Relaxed structures: TiNbN2

One point defect at a time was put into TiNbN2: N vacancy; Ti vacancy; Nb-on-Ti antisite. The perfect cell has 36 atoms. Its lattice was held, and the atoms relaxed.

A neutral N vacancy in TiNbN2 (P-6m2), 36-atom cell, relaxed in PBE (VASP):
{"group": "R3m", "cell": {"a": 8.892, "c": 16.062}, "sites": [["N", "3a", 0, 0, 0.2487], ["N", "3a", 0, 0, 0.4144], ["N", "3a", 0, 0, 0.5846], ["N", "3a", 0, 0, 0.7497], ["N", "3a", 0, 0, 0.9225], ["N", "18c", 0.0004, 0.3337, 0.4155], ["N", "18c", 0.0007, 0.3335, 0.2516], ["Nb", "9b", 0.1085, 0.5542, 0.8325], ["Nb", "9b", 0.1102, 0.5551, 0.5012], ["Nb", "9b", 0.111, 0.222, 0.4994], ["Ti", "9b", 0.2197, 0.4393, 0.6654], ["Ti", "9b", 0.2216, 0.4433, 0.9993], ["Ti", "9b", 0.2221, 0.1111, 0.6675]]}

A neutral Ti vacancy in TiNbN2 (P-6m2), 36-atom cell, relaxed in PBE (VASP):
{"group": "R3m", "cell": {"a": 8.892, "c": 16.062}, "sites": [["N", "9b", 0.0992, 0.5496, 0.4708], ["N", "9b", 0.0992, 0.5496, 0.6388], ["N", "9b", 0.1084, 0.5542, 0.1423], ["N", "9b", 0.1092, 0.5546, 0.9712], ["N", "9b", 0.1108, 0.2215, 0.637], ["N", "9b", 0.1108, 0.2216, 0.1397], ["Nb", "9b", 0.2193, 0.1097, 0.0512], ["Nb", "9b", 0.2201, 0.11, 0.7246], ["Nb", "9b", 0.2202, 0.1101, 0.3907], ["Ti", "3a", 0, 0, 0.2216], ["Ti", "3a", 0, 0, 0.5582], ["Ti", "18c", 0.001, 0.343, 0.5553]]}

A neutral Nb-on-Ti antisite in TiNbN2 (P-6m2), 36-atom cell, relaxed in PBE (VASP):
{"group": "R3m", "cell": {"a": 8.892, "c": 16.062}, "sites": [["N", "9b", 0.1098, 0.5549, 0.6382], ["N", "9b", 0.1101, 0.555, 0.4729], ["N", "9b", 0.1106, 0.5553, 0.3041], ["N", "9b", 0.1107, 0.5553, 0.8073], ["N", "9b", 0.1109, 0.2217, 0.3041], ["N", "9b", 0.1111, 0.2222, 0.4734], ["Nb", "3a", 0, 0, 0.8889], ["Nb", "9b", 0.2218, 0.1109, 0.389], ["Nb", "9b", 0.222, 0.4439, 0.3879], ["Nb", "9b", 0.2221, 0.111, 0.0564], ["Ti", "3a", 0, 0, 0.2222], ["Ti", "3a", 0, 0, 0.5556], ["Ti", "18c", 0.0007, 0.3327, 0.5555]]}
